Relaxed structures: ZnS

Biaxial strain was applied to ZnS in the (111) plane. Positive strain is tensile. The atoms and the rest of the lattice relaxed, so that the only stress is the imposed one.

ZnS (F-43m), -1% biaxial strain in the (111) plane, relaxed in PBEsol (ABINIT):
{"group": "R3m", "cell": {"a": 3.748, "c": 9.336}, "sites": [["S", "3a", 0, 0, 0.2489], ["Zn", "3a", 0, 0, 0.0011]]}

ZnS (F-43m), -0.5% biaxial strain in the (111) plane, relaxed in PBEsol (ABINIT):
{"group": "R3m", "cell": {"a": 3.767, "c": 9.31}, "sites": [["S", "3a", 0, 0, 0.2494], ["Zn", "3a", 0, 0, 0.0006]]}

ZnS (F-43m), +0.5% biaxial strain in the (111) plane, relaxed in PBEsol (ABINIT):
{"group": "R3m", "cell": {"a": 3.805, "c": 9.245}, "sites": [["S", "3a", 0, 0, 0.7495], ["Zn", "3a", 0, 0, 0.0005]]}

ZnS (F-43m), +1% biaxial strain in the (111) plane, relaxed in PBEsol (ABINIT):
{"group": "R3m", "cell": {"a": 3.824, "c": 9.219}, "sites": [["S", "3a", 0, 0, 0.749], ["Zn", "3a", 0, 0, 0.001]]}

ZnS (F-43m), +1% biaxial strain in the (111) plane, other dimensions held, relaxed in PBEsol (ABINIT):
{"group": "R3m", "cell": {"a": 3.824, "c": 9.274}, "sites": [["S", "3a", 0, 0, 0.7494], ["Zn", "3a", 0, 0, 0.0006]]}
